Monoclinic CsLiAgCl2I from first principles

This crystal was built from CsCu2Cl2I (P21/m) by replacing Cu by Li, then replacing 50% of the Li by Ag in an ordered pattern.

How was it computed?
Structure relaxed by r2SCAN in our DFT code. Also run on that structure: the hybrid HSE06 (our DFT code). Relaxed separately: PBEsol (our DFT code).

Computing times, on virtual CPUs of a shared Intel Xeon server
Method | k-points | One run
r2SCAN (our DFT code) | 4×4×3 | 2.7 min on 2 CPUs
PBEsol (our DFT code) | 4×4×3 | 2.9 min on 1 CPU
r2SCAN+D3(BJ)-ATM+SOC (our DFT code) | 4×4×3 | 7.9 min on 2 CPUs
HSE06 (our DFT code) | 2×2×2 | 3.1 min on 1 CPU
DSH (VASP) | 2×2×2 | not given
One run is the wall time to compute the 12-atom cell from scratch, at fixed geometry with those k-points, plus any analysis of its bands, orbitals and charges, which differs between methods. One run of DSH (VASP) leaves out the run for its permittivity.

Spin-orbit coupling is left out of the properties listed below, though the crystal holds I. The formation energy's elemental references include the I2 molecule.

Where are the atoms?
The crystal is monoclinic (P21). Its primitive cell in extended XYZ format, in Å:
12
Lattice="7.7136 0 0.2379 0 6.0715 0 -2.9008 0 8.3227" pbc="T T T"
Cl -1.263 4.452 6.065
Cl 6.076 1.416 2.496
Cl 3.698 4.705 3.471
Cl 1.115 1.669 5.09
Ag 0.539 0.01 6.945
Ag 4.273 3.046 1.615
Li 4.412 0.018 1.795
Li 0.401 3.054 6.766
I 2.679 4.526 7.885
I 2.134 1.491 0.676
Cs 0.242 4.503 2.928
Cs 4.571 1.467 5.633

What is known of its stability?
At 0 K, r2SCAN finds a vibration that is very soft or unstable. Its r2SCAN energy of mixing from CsLi2Cl2I and CsAg2Cl2I in the P21/m structure is +12 meV/atom.

What does the calculation predict?
Band gap (eV): r2SCAN gives 3.66, HSE06 gives 4.36, PBEsol gives 3.09
Formation energy (eV/atom): r2SCAN gives −1.529, PBEsol gives −1.360
Volume per atom (Å³): r2SCAN gives 32.83, PBEsol gives 31.39
Bulk modulus (GPa): PBEsol gives 9

In r2SCAN the gap is direct; the valence edge is mainly I p, Ag d and Cl p. The hybrid DSH in the program VASP disagrees on the band gap, giving 6.17 eV.